Crystal record: RhAl3 (P63/mmc)

This crystal was modelled from CoAl3 (P63/mmc) by replacing Co by Rh.

Our DFT code relaxed the cell in r2SCAN, with our DFT code's soft PAW datasets, plane waves to 500 eV, Gaussian smearing of 0.1 eV. A copy was also relaxed with the hybrid HSE06 (our DFT code), PBEsol (our DFT code) and the machine-learned potential PET-OMat-S.

Computing times, on virtual CPUs of a shared AMD EPYC server
Method | k-points | One run
r2SCAN (our DFT code) | 11×11×5 | 28 s on 1 CPU
r2SCAN (VASP) | 11×11×5 | not given
PBEsol (our DFT code) | 11×11×5 | 12 s on 1 CPU
r2SCAN+rVV10 (our DFT code) | 11×11×5 | 14 s on 1 CPU
MS-B86bl (VASP) | 11×11×5 | not given
HSE06 (our DFT code) | 9×9×4 | 36 s on 4 CPUs
PET-OMat-S | n/a | under 1 s on 1 CPU
PBEsol+DMFT (w2dynamics) | 12×12×6 | not given
One run is the wall time to compute the 8-atom cell from scratch, at fixed geometry with those k-points, plus any analysis of its bands, orbitals and charges, which differs between methods. DMFT's k-points and times are for primitive cells, which can have fewer atoms, and one run covers its bands and all the iterations of its loop.

HSE06 tends to make a metal's bands too wide and its moments too large, so a GGA is often nearer to measurement. The density of states is a broadened average over interpolated bands, and can be 20% or more from the value at the Fermi level itself.

Property | r2SCAN | HSE06 | PBEsol | PET-OMat-S
Formation energy (eV/atom) | −0.699 | −0.803 | −0.638 | −0.643
Volume per atom (Å³) | 15.18 | 15.08 | 15.12 | 15.56
Bulk modulus (GPa) | n/a | 150 | 144 | 131
Density of states at E_F (states/eV per atom) | 0.17 | 0.15 | 0.21 | n/a
Shear modulus (GPa) | n/a | 65 | 56 | 52
Debye temperature from elasticity (K) | n/a | 483 | 451 | 433
Highest phonon at Γ (cm⁻¹) | n/a | 397 | 387 | 370

It has no band gap in r2SCAN, and the states at the Fermi level are mainly Al p and Rh d. It has none in HSE06 either. Dynamical mean-field theory (PBEsol+DMFT in w2dynamics; U = 4.5 eV and J = 0.67 eV on Rh d) describes the paramagnet at 600 K. Such results depend on U and J. The paramagnet is a Fermi liquid. It has a mass enhancement of 1.0 and no large unscreened d moment.

At 0 K, HSE06 finds no imaginary vibration at the zone centre.

{"space_group": "P63/mmc (No. 194)", "abc_angstrom": [4.256, 4.256, 7.743], "angles": [90, 90, 120], "sites": [["Al", "2b", 0, 0, 0.25], ["Al", "4f", 0.6667, 0.3333, 0.0789], ["Rh", "2c", 0.3333, 0.6667, 0.25]]}